Relaxed structures: VAl3

One point defect at a time was put into VAl3: Al vacancy (site 2 of 2); Al-on-V antisite; N interstitial. The perfect cell has 36 atoms. Its lattice was held, and the atoms relaxed.

A neutral Al vacancy (site 2 of 2) in VAl3 (I4/mmm), 36-atom cell, spin-polarized, relaxed in PBE:
{"group": "I-4m2", "cell": {"a": 11.303, "c": 8.312}, "sites": [["Al", "2a", 0, 0, 0], ["Al", "2c", 0, 0.5, 0.25], ["Al", "8g", 0.1669, 0.1669, 0.5], ["Al", "8h", 0.1544, 0.3456, 0.75], ["Al", "8h", 0.1704, 0.3296, 0.25], ["Al", "8i", 0, 0.1668, 0.2478], ["Al", "8i", 0, 0.1682, 0.7504], ["Al", "8i", 0, 0.3392, 0.9988], ["V", "2b", 0, 0, 0.5], ["V", "8g", 0.1664, 0.1664, 0], ["V", "8i", 0, 0.3283, 0.4932]]}

A neutral Al-on-V antisite in VAl3 (I4/mmm), 36-atom cell, relaxed in PBE:
{"group": "I4/mmm", "cell": {"a": 11.303, "c": 8.312}, "sites": [["Al", "2a", 0, 0, 0], ["Al", "2b", 0, 0, 0.5], ["Al", "4d", 0, 0.5, 0.25], ["Al", "8h", 0.1707, 0.1707, 0], ["Al", "8j", 0, 0.3339, 0.5], ["Al", "16k", 0.1666, 0.3334, 0.25], ["Al", "16n", 0, 0.1696, 0.2502], ["V", "8h", 0.1643, 0.1643, 0.5], ["V", "8i", 0, 0.3342, 0]]}

A neutral N interstitial in VAl3 (I4/mmm), 36-atom cell, relaxed in PBE:
{"group": "Immm", "cell": {"a": 8.312, "b": 11.303, "c": 11.303}, "sites": [["Al", "2b", 0, 0.5, 0.5], ["Al", "4f", 0.2397, 0, 0.5], ["Al", "4h", 0, 0.1711, 0.5], ["Al", "4j", 0, 0.5, 0.1728], ["Al", "8l", 0, 0.165, 0.1682], ["Al", "8m", 0.2496, 0, 0.1673], ["Al", "8n", 0.2496, 0.1647, 0], ["Al", "16o", 0.249, 0.1691, 0.3331], ["N", "2d", 0, 0.5, 0], ["V", "2a", 0, 0, 0], ["V", "4g", 0, 0.3262, 0], ["V", "4i", 0, 0, 0.3375], ["V", "8l", 0, 0.3346, 0.3328]]}
